Computed properties of Li3Ag2Cu (Amm2)

Li3Ag2Cu was derived from Ag5Cu (Amm2) by replacing 60% of the Ag by Li in an ordered pattern.

How was it computed?
Our DFT code relaxed the cell in r2SCAN, with our DFT code's soft PAW datasets, plane waves to 500 eV, Gaussian smearing of 0.1 eV. A copy was also relaxed with the hybrid HSE06 (our DFT code), PBEsol (our DFT code) and the machine-learned potential PET-MAD-S 1.6.

Computing times, on virtual CPUs of a shared AMD EPYC server
Method | k-points | One run
r2SCAN (our DFT code) | 12×8×12 | 2 min on 1 CPU
r2SCAN (VASP) | 12×8×12 | not given
PBEsol (our DFT code) | 12×8×12 | 78 s on 1 CPU
TASK (VASP) | 12×8×12 | not given
r2SCAN+SOC (our DFT code) | 12×8×12 | 2.6 min on 2 CPUs
HISS (our DFT code) | 10×7×10 | 58 s on 8 CPUs
HSE06 (our DFT code) | 10×7×10 | 53 s on 8 CPUs
PET-MAD-S 1.6 | n/a | under 1 s on 1 CPU
One run is the wall time to compute the 6-atom cell from scratch, at fixed geometry with those k-points, plus any analysis of its bands, orbitals and charges, which differs between methods.

HSE06 tends to make a metal's bands too wide and its moments too large, so a GGA is often nearer to measurement. The density of states is a broadened average over interpolated bands, and can be 20% or more from the value at the Fermi level itself.

Where are the atoms?
The crystal is orthorhombic (Amm2). Its primitive cell in POSCAR format:
Li3Ag2Cu
1.0
0 -2.8215 0
4.4545 0 0
0 1.4107 7.2507
Cu Li Ag
1 3 2
Direct
0.9997 0 0.9993
0.6574 0 0.3148
0.3434 0 0.6868
0.5527 0.5 0.1054
0.8949 0.5 0.7898
0.2223 0.5 0.4445

What does the calculation predict?
Method | Formation energy (eV/atom) | Volume per atom (Å³) | Bulk modulus (GPa) | Density of states within 0.4 eV of E_F (states/eV per atom)
r2SCAN | −0.064 | 15.19 | n/a | 0.29
HSE06 | −0.100 | 15.71 | n/a | 0.26
PBEsol | −0.085 | 14.77 | n/a | 0.31
PET-MAD-S 1.6 | −0.067 | 15.00 | 47 | n/a

It has no band gap in r2SCAN. It has none in HISS or HSE06 either.

What is known of its stability?
At 0 K, PET-MAD-S 1.6 finds no imaginary vibration in a supercell of 48 atoms.